Computed properties of Cu4Bi4Hf2O8SeS3 (Amm2)

Cu4Bi4Hf2O8SeS3 was derived from Cu2Bi2HfO4Se2 (I4/mmm) by replacing 75% of the Se by S in an ordered pattern.

We optimised the atoms and lattice with plane-wave r2SCAN in VASP, keeping the symmetry. We then ran the hybrid HSE06 (VASP) on the result. For comparison we relaxed it with PBEsol (GPAW).

Computing times, on virtual CPUs of a shared AMD EPYC server
Method | k-points | One run
r2SCAN (VASP) | 4×4×4 | not given
PBEsol (GPAW) | 4×4×4 | 10 min on 8 CPUs
HSE06 (VASP) | 2×2×2 | not given
One run is the wall time to compute the 22-atom cell from scratch, at fixed geometry with those k-points, plus any analysis of its bands, orbitals and charges, which differs between methods.

A machine-learned potential finds that this structure, once disturbed, distorts and gains at least 10 meV per atom. Spin-orbit coupling is left out of the properties listed below, though the crystal holds Bi. The formation energy's elemental references include the S8 molecule.

Orthorhombic, Amm2 (No. 38), with a = 5.276 Å, b = 5.275 Å, c = 23.157 Å
O 8f (0.250, 0.250, 0.4480), 8f (0.250, 0.250, 0.0540)
Cu 8f (0.245, 0.255, 0.2471)
S 2a (0, 0, 0.8150), 2b (1/2, 0, 0.6841), 2a (0, 0, 0.1840)
Se 2b (1/2, 0, 0.3171)
Hf 2a (0, 0, 0.0005), 2b (1/2, 0, 0.5006)
Bi 2a (0, 0, 0.6109), 2b (1/2, 0, 0.1114), 2b (1/2, 0, 0.8900), 2a (0, 0, 0.3900)

Hf has 8 O at 2.22 to 2.24 Å; Bi has 4 O at 2.28 to 2.30 Å.

Method | Band gap (eV) | Formation energy (eV/atom) | Volume per atom (Å³) | Harmonic-mean electron mass (m_e)
r2SCAN | 0.77 | −1.573 | 14.65 | 0.267
HSE06 | 1.39 | n/a | n/a | n/a
PBEsol | 0.46 | −1.462 | 14.39 | n/a

In r2SCAN the gap is indirect; the valence edge is mainly Cu d and S p.

At 0 K, the machine-learned potential SevenNet-l3i5 finds it unstable, with imaginary vibration at the zone centre (down to 110i cm⁻¹).